Relaxed structures: Al2O3

In Al2O3, every Al atom was replaced by Sc or Ti. Each began in the structure of Al2O3, and the atoms and the lattice relaxed within its symmetry.

Ti2O3 (R3m), spin-polarized, unstable to distortion according to a learned potential, relaxed in PBEsol (Quantum ESPRESSO):
{"group": "R3m", "cell": {"a": 3.229, "c": 17.826}, "sites": [["O", "3a", 0, 0, 0.194], ["O", "3a", 0, 0, 0.4217], ["O", "3a", 0, 0, 0.9719], ["Ti", "3a", 0, 0, 0.3071], ["Ti", "3a", 0, 0, 0.8023]]}
